Relaxed structures: Sn2TiO4

A uniaxial stress strained Sn2TiO4 along [110]. Positive strain is tensile. The atoms and the rest of the lattice relaxed, so that the only stress is the imposed one.

Sn2TiO4 (P42/mbc), -3% uniaxial strain along [110], relaxed in r2SCAN (VASP):
{"group": "Cccm", "cell": {"a": 11.716, "b": 12.165, "c": 5.964}, "sites": [["O", "8g", 0.1662, 0, 0.25], ["O", "8h", 0, 0.3373, 0.25], ["O", "8l", 0.0123, 0.1081, 0.5], ["O", "8l", 0.1103, 0.4886, 0], ["Sn", "8l", 0.0955, 0.2574, 0], ["Sn", "8l", 0.2418, 0.0972, 0.5], ["Ti", "4a", 0, 0, 0.25], ["Ti", "4b", 0, 0.5, 0.25]]}

Sn2TiO4 (P42/mbc), -3% uniaxial strain along [110], relaxed in PBEsol (VASP):
{"group": "Cccm", "cell": {"a": 11.626, "b": 12.081, "c": 5.948}, "sites": [["O", "8g", 0.1666, 0, 0.25], ["O", "8h", 0, 0.3371, 0.25], ["O", "8l", 0.0137, 0.1086, 0.5], ["O", "8l", 0.1107, 0.487, 0], ["Sn", "8l", 0.0972, 0.2571, 0], ["Sn", "8l", 0.2422, 0.0989, 0.5], ["Ti", "4a", 0, 0, 0.25], ["Ti", "4b", 0, 0.5, 0.25]]}

Sn2TiO4 (P42/mbc), -1.5% uniaxial strain along [110], relaxed in r2SCAN (VASP):
{"group": "Cccm", "cell": {"a": 11.897, "b": 12.121, "c": 5.948}, "sites": [["O", "8g", 0.1648, 0, 0.25], ["O", "8h", 0, 0.3369, 0.25], ["O", "8l", 0.0116, 0.1084, 0.5], ["O", "8l", 0.1094, 0.489, 0], ["Sn", "8l", 0.0952, 0.2575, 0], ["Sn", "8l", 0.2421, 0.096, 0.5], ["Ti", "4a", 0, 0, 0.25], ["Ti", "4b", 0, 0.5, 0.25]]}

Sn2TiO4 (P42/mbc), -1.5% uniaxial strain along [110], relaxed in PBEsol (VASP):
{"group": "Cccm", "cell": {"a": 11.806, "b": 12.034, "c": 5.932}, "sites": [["O", "8g", 0.1651, 0, 0.25], ["O", "8h", 0, 0.3367, 0.25], ["O", "8l", 0.013, 0.1088, 0.5], ["O", "8l", 0.1099, 0.4875, 0], ["Sn", "8l", 0.0969, 0.2572, 0], ["Sn", "8l", 0.2424, 0.0978, 0.5], ["Ti", "4a", 0, 0, 0.25], ["Ti", "4b", 0, 0.5, 0.25]]}

Sn2TiO4 (P42/mbc), +1.5% uniaxial strain along [110], relaxed in r2SCAN (VASP):
{"group": "Cccm", "cell": {"a": 12.035, "b": 12.259, "c": 5.921}, "sites": [["O", "8g", 0.1639, 0.5, 0.25], ["O", "8h", 0, 0.1622, 0.25], ["O", "8l", 0.0106, 0.3923, 0], ["O", "8l", 0.1087, 0.01, 0.5], ["Sn", "8l", 0.0936, 0.2424, 0.5], ["Sn", "8l", 0.242, 0.4056, 0], ["Ti", "4a", 0, 0, 0.25], ["Ti", "4b", 0, 0.5, 0.25]]}

Sn2TiO4 (P42/mbc), +1.5% uniaxial strain along [110], relaxed in PBEsol (VASP):
{"group": "Cccm", "cell": {"a": 11.942, "b": 12.166, "c": 5.905}, "sites": [["O", "8g", 0.1641, 0.5, 0.25], ["O", "8h", 0, 0.1624, 0.25], ["O", "8l", 0.0119, 0.3918, 0], ["O", "8l", 0.1092, 0.0113, 0.5], ["Sn", "8l", 0.0954, 0.2427, 0.5], ["Sn", "8l", 0.2422, 0.4038, 0], ["Ti", "4a", 0, 0, 0.25], ["Ti", "4b", 0, 0.5, 0.25]]}

Sn2TiO4 (P42/mbc), +3% uniaxial strain along [110], relaxed in r2SCAN (VASP):
{"group": "Cccm", "cell": {"a": 11.996, "b": 12.441, "c": 5.91}, "sites": [["O", "8g", 0.1643, 0.5, 0.25], ["O", "8h", 0, 0.161, 0.25], ["O", "8l", 0.0106, 0.3933, 0], ["O", "8l", 0.1089, 0.0093, 0.5], ["Sn", "8l", 0.0923, 0.2424, 0.5], ["Sn", "8l", 0.2416, 0.4061, 0], ["Ti", "4a", 0, 0, 0.25], ["Ti", "4b", 0, 0.5, 0.25]]}

Sn2TiO4 (P42/mbc), +3% uniaxial strain along [110], relaxed in PBEsol (VASP):
{"group": "Cccm", "cell": {"a": 11.9, "b": 12.346, "c": 5.893}, "sites": [["O", "8g", 0.1645, 0.5, 0.25], ["O", "8h", 0, 0.1611, 0.25], ["O", "8l", 0.0117, 0.3927, 0], ["O", "8l", 0.1094, 0.0105, 0.5], ["Sn", "8l", 0.0941, 0.2427, 0.5], ["Sn", "8l", 0.2419, 0.4042, 0], ["Ti", "4a", 0, 0, 0.25], ["Ti", "4b", 0, 0.5, 0.25]]}

Sn2TiO4 (P42/mbc), +3% uniaxial strain along [110], other dimensions held, relaxed in r2SCAN (VASP):
{"group": "Cccm", "cell": {"a": 12.078, "b": 12.441, "c": 5.935}, "sites": [["O", "8g", 0.1637, 0.5, 0.25], ["O", "8h", 0, 0.1611, 0.25], ["O", "8l", 0.0101, 0.3936, 0], ["O", "8l", 0.1082, 0.0089, 0.5], ["Sn", "8l", 0.0916, 0.2421, 0.5], ["Sn", "8l", 0.2415, 0.407, 0], ["Ti", "4a", 0, 0, 0.25], ["Ti", "4b", 0, 0.5, 0.25]]}

Sn2TiO4 (P42/mbc), +3% uniaxial strain along [110], other dimensions held, relaxed in PBEsol (VASP):
{"group": "Cccm", "cell": {"a": 11.986, "b": 12.346, "c": 5.918}, "sites": [["O", "8g", 0.1639, 0.5, 0.25], ["O", "8h", 0, 0.1611, 0.25], ["O", "8l", 0.0112, 0.393, 0], ["O", "8l", 0.1087, 0.0102, 0.5], ["Sn", "8l", 0.0933, 0.2424, 0.5], ["Sn", "8l", 0.2418, 0.4054, 0], ["Ti", "4a", 0, 0, 0.25], ["Ti", "4b", 0, 0.5, 0.25]]}
